Sr2In2Sn3 (C2/m)

The starting structure is a calculated one from the Alexandria database (agm005553879).

We optimised the atoms and lattice with plane-wave r2SCAN in VASP, keeping the symmetry. We then ran rMS-RPBEl (VASP) on the result. For comparison we relaxed it with PBEsol (VASP) and the machine-learned potential SevenNet-l3i5.

Computing times, on virtual CPUs of a shared Intel Xeon server
Method | k-points | One run
r2SCAN (VASP) | 9×9×5 | not given
r2SCAN (GPAW) | 9×9×5 | 9.4 min on 8 CPUs
PBEsol (VASP) | 9×9×5 | not given
rMS-RPBEl (VASP) | 9×9×5 | not given
SevenNet-l3i5 | n/a | under 1 s on 1 CPU
One run is the wall time to compute the 7-atom cell from scratch, at fixed geometry with those k-points, plus any analysis of its bands, orbitals and charges, which differs between methods.

rMS-RPBEl is a regularised meta-GGA “made simple”, meant for molecules on metals. The density of states is a broadened average over interpolated bands, and can be 20% or more from the value at the Fermi level itself. The k-mesh alone can make changes of about 3% in the density of states, so its trend here is hardly resolved.

The crystal is monoclinic (C2/m). Its primitive cell in JSON:
{"lattice_angstrom": [[6.1678, -2.318, 0.0011], [6.1678, 2.318, 0.0011], [-2.3091, 0.0, 7.4425]], "species": ["Sr", "Sr", "In", "In", "Sn", "Sn", "Sn"], "fractional": [[0.3682, 0.3682, 0.2187], [0.6318, 0.6318, 0.7813], [0.3344, 0.3344, 0.7556], [0.6656, 0.6656, 0.2444], [0.0, 0.0, 0.0], [0.1013, 0.1013, 0.4362], [0.8987, 0.8987, 0.5638]]}

At 0 K, SevenNet-l3i5 finds it unstable, with imaginary vibration at the zone centre (down to 26i cm⁻¹).

Method | Formation energy (eV/atom) | Volume per atom (Å³) | Bulk modulus (GPa) | Density of states within 0.4 eV of E_F (states/eV per atom)
r2SCAN | −0.485 | 30.40 | n/a | 0.36
PBEsol | −0.469 | 29.29 | n/a | 0.41
SevenNet-l3i5 | −0.425 | 30.96 | 31 | n/a
rMS-RPBEl | n/a | n/a | n/a | 0.40

It has no band gap in r2SCAN.